Computed properties of HfSn2SiO8 (I-4m2)

The starting structure is that of HfSiO4 (I4_1/amd), with half of the Si replaced by Sn and half of the Hf replaced by Sn in one ordered arrangement.

Method
We optimised the atoms and lattice with plane-wave PBEsol in our DFT code, keeping the symmetry. We then ran the hybrid HSE06 (VASP) on the result.

Computing times, on virtual CPUs of a shared AMD EPYC server
Method | k-points | One run
PBEsol (our DFT code) | 5×5×5 | 29 s on 1 CPU
r2SCAN (our DFT code) | 5×5×5 | 42 s on 1 CPU
rMGGAC (VASP) | 5×5×5 | not given
HSE06 (VASP) | 3×3×3 | not given
RS-DDH (our DFT code) | 3×3×3 | 52 s on 1 CPU
One run is the wall time to compute the 12-atom cell from scratch, at fixed geometry with those k-points, plus any analysis of its bands, orbitals and charges, which differs between methods. One run of RS-DDH (our DFT code) leaves out the run for its permittivity.

For the thermal conductivity, force constants were fitted to randomly displaced supercells, with k-meshes of their own, for the phonons' Boltzmann equation with three-phonon, four-phonon and isotope scattering. The crystal is perfect, ordered and at its 0 K volume, and conduction and scattering by electrons are left out. With r2SCAN or PBEsol, half of about 90 measured crystals came within a fifth and nine in ten within a factor of 2, not counting the softest and most anharmonic, for which no value is given. Heat that tunnels between modes is added, by Wigner's formula. A random alloy can conduct several times less than an ordered one, and tens of times less if its masses differ widely.

Structure
data_HfSn2SiO8
_symmetry_space_group_name_H-M 'I-4m2'
_symmetry_Int_Tables_number 119
_cell_length_a 6.721
_cell_length_b 6.721
_cell_length_c 6.355
_cell_angle_alpha 90
_cell_angle_beta 90
_cell_angle_gamma 90
loop_
_atom_site_label
_atom_site_fract_x
_atom_site_fract_y
_atom_site_fract_z
O1 0 0.1945 0.28
O2 0.3217 0 0.0708
Si1 0.5 0 0.25
Sn1 0 0 0.5
Sn2 0 0 0
Hf1 0 0.5 0.25

Properties
Band gap (eV): PBEsol gives 2.41, HSE06 gives 4.20
Formation energy (eV/atom): PBEsol gives −2.260
Volume per atom (Å³): PBEsol gives 11.96
Mean lattice thermal conductivity at 300 K (W/(m K)): PBEsol gives 2.57

In PBEsol the gap is nearly direct; the valence edge is mainly O p; the conduction edge is mainly Sn s and O s.

Stability
At 0 K, PBEsol finds no imaginary vibration at the zone centre, though the machine-learned potential PET-OMat-S finds a vibration that is very soft or unstable.